Relaxed structures: Nb2Ru

One point defect at a time was put into Nb2Ru: Nb vacancy; Ru vacancy; N interstitial. The perfect cell has 27 atoms. Its lattice was held, and the atoms relaxed.

A neutral Nb vacancy in Nb2Ru (I4/mmm), 27-atom cell, relaxed in r2SCAN:
{"group": "I4mm", "cell": {"a": 9.607, "c": 9.681}, "sites": [["Nb", "2a", 0, 0, 0.9775], ["Nb", "8c", 0.1631, 0.1631, 0.4995], ["Nb", "8c", 0.1663, 0.1663, 0.1703], ["Nb", "8d", 0, 0.3302, 0.6724], ["Nb", "8d", 0, 0.333, 0.9949], ["Ru", "2a", 0, 0, 0.3309], ["Ru", "8c", 0.1699, 0.1699, 0.8345], ["Ru", "8d", 0, 0.3325, 0.3339]]}

A neutral Nb vacancy in Nb2Ru (I4/mmm), 27-atom cell, relaxed in PBEsol:
{"group": "I4mm", "cell": {"a": 9.556, "c": 9.569}, "sites": [["Nb", "2a", 0, 0, 0.978], ["Nb", "8c", 0.1633, 0.1633, 0.4998], ["Nb", "8c", 0.1662, 0.1662, 0.1702], ["Nb", "8d", 0, 0.3307, 0.6721], ["Nb", "8d", 0, 0.3329, 0.995], ["Ru", "2a", 0, 0, 0.3315], ["Ru", "8c", 0.1693, 0.1693, 0.834], ["Ru", "8d", 0, 0.3321, 0.334]]}

A neutral Ru vacancy in Nb2Ru (I4/mmm), 27-atom cell, relaxed in r2SCAN:
{"group": "I4/mmm", "cell": {"a": 9.607, "c": 9.681}, "sites": [["Nb", "4e", 0, 0, 0.3395], ["Nb", "16m", 0.1639, 0.1639, 0.1593], ["Nb", "16n", 0, 0.3321, 0.3353], ["Ru", "8h", 0.1658, 0.1658, 0.5], ["Ru", "8i", 0, 0.3375, 0]]}

A neutral Ru vacancy in Nb2Ru (I4/mmm), 27-atom cell, relaxed in PBEsol:
{"group": "I4/mmm", "cell": {"a": 9.556, "c": 9.569}, "sites": [["Nb", "4e", 0, 0, 0.3393], ["Nb", "16m", 0.1641, 0.1641, 0.1591], ["Nb", "16n", 0, 0.3318, 0.3351], ["Ru", "8h", 0.1657, 0.1657, 0.5], ["Ru", "8i", 0, 0.3384, 0]]}

A neutral N interstitial in Nb2Ru (I4/mmm), 27-atom cell, relaxed in r2SCAN:
{"group": "I4mm", "cell": {"a": 9.607, "c": 9.681}, "sites": [["N", "2a", 0, 0, 0.4985], ["Nb", "2a", 0, 0, 0.7101], ["Nb", "2a", 0, 0, 0.9867], ["Nb", "8c", 0.1599, 0.1599, 0.5036], ["Nb", "8c", 0.1664, 0.1664, 0.1671], ["Nb", "8d", 0, 0.3342, 0.6751], ["Nb", "8d", 0, 0.3347, 0.9958], ["Ru", "2a", 0, 0, 0.2943], ["Ru", "8c", 0.1806, 0.1806, 0.8371], ["Ru", "8d", 0, 0.3346, 0.3337]]}

A neutral N interstitial in Nb2Ru (I4/mmm), 27-atom cell, relaxed in PBEsol:
{"group": "I4mm", "cell": {"a": 9.556, "c": 9.569}, "sites": [["N", "2a", 0, 0, 0.4996], ["Nb", "2a", 0, 0, 0.7128], ["Nb", "2a", 0, 0, 0.9861], ["Nb", "8c", 0.1594, 0.1594, 0.5041], ["Nb", "8c", 0.1665, 0.1665, 0.1658], ["Nb", "8d", 0, 0.3343, 0.6756], ["Nb", "8d", 0, 0.3351, 0.9955], ["Ru", "2a", 0, 0, 0.2941], ["Ru", "8c", 0.1822, 0.1822, 0.8371], ["Ru", "8d", 0, 0.3328, 0.3334]]}
